Computed properties of LaYNb2O8 (I-4)

This crystal was modelled from LaScNb2O8 (I-4; itself made from LaNbO4 by substitution) by replacing Sc by Y.

Method
We optimised the atoms and lattice with plane-wave PBE in GPAW, keeping the symmetry. For comparison we relaxed it with the machine-learned potential SevenNet-l3i5+D3(BJ).

Computing times, on virtual CPUs of a shared server
Method | k-points | One run
PBE (GPAW) | 7×7×7 | 12 min on 8 CPUs
SevenNet-l3i5+D3(BJ) | n/a | under 1 s on 1 CPU
One run is the wall time to compute the 12-atom cell from scratch, at fixed geometry with those k-points, plus any analysis of its bands, orbitals and charges, which differs between methods.

Structure
data_LaYNb2O8
_symmetry_space_group_name_H-M 'I-4'
_symmetry_Int_Tables_number 82
_cell_length_a 5.323
_cell_length_b 5.323
_cell_length_c 11.407
_cell_angle_alpha 90
_cell_angle_beta 90
_cell_angle_gamma 90
loop_
_atom_site_label
_atom_site_fract_x
_atom_site_fract_y
_atom_site_fract_z
O1 0.3266 0.2527 0.0833
O2 0.2499 0.344 0.3393
Y1 0 0 0
Nb1 0 0 0.5
Nb2 0 0.5 0.25
La1 0.5 0 0.25

La has 8 O at 2.48 to 2.51 Å; Y has 8 O at 2.40 to 2.41 Å; Nb has 4 O at 1.87 Å.

Properties
Method | Band gap (eV) | Formation energy (eV/atom) | Volume per atom (Å³)
PBE | 4.02 | −3.174 | 13.47
SevenNet-l3i5+D3(BJ) | n/a | −3.123 | 13.37

In PBE the gap is nearly direct; the valence edge is mainly O p; the conduction edge is mainly Nb d. mBJ in the program VASP has no result, as it failed a test of convergence.

Stability
At 0 K, SevenNet-l3i5+D3(BJ) finds it unstable against strain.